Computed properties of Fe3Co4Mn5 (Pmmm)

This crystal was built from Fe3Co4Ni5 (Pmmm; itself made from Ni3Fe by substitution) by replacing Ni by Mn.

How was it computed?
We optimised the atoms and lattice with plane-wave PBE, keeping the symmetry. For comparison we relaxed it with the machine-learned potential MACE-MPA-0.

Computing times, on virtual CPUs of a shared Intel Xeon (Granite Rapids) server
Method | k-points | One run
PBE | 10×10×3 | 91 s on 16 CPUs
MACE-MPA-0 | n/a | under 1 s on 1 CPU
One run is the wall time to compute the 12-atom cell from scratch, at fixed geometry with those k-points, plus any analysis of its bands, orbitals and charges, which differs between methods.

The formation energy's elemental references include antiferromagnetic fcc Mn. The spins were started parallel, and another order may lie lower.

Where are the atoms?
Orthorhombic, Pmmm (No. 47), with a = 3.525 Å, b = 3.526 Å, c = 10.504 Å
Fe 2q (0, 0, 0.1678), 1c (0, 0, 1/2)
Co 2s (1/2, 0, 0.3332), 1h (1/2, 1/2, 1/2), 1b (1/2, 0, 0)
Mn 2r (0, 1/2, 0.3348), 2t (1/2, 1/2, 0.1674), 1e (0, 1/2, 0)

What does the calculation predict?
Property | Method and value
Formation energy (eV/atom) | MACE-MPA-0 gives 0.034
Volume per atom (Å³) | MACE-MPA-0 gives 10.97
Bulk modulus (GPa) | MACE-MPA-0 gives 110

What is known of its stability?
At 0 K, MACE-MPA-0 finds no imaginary vibration in a supercell of 48 atoms.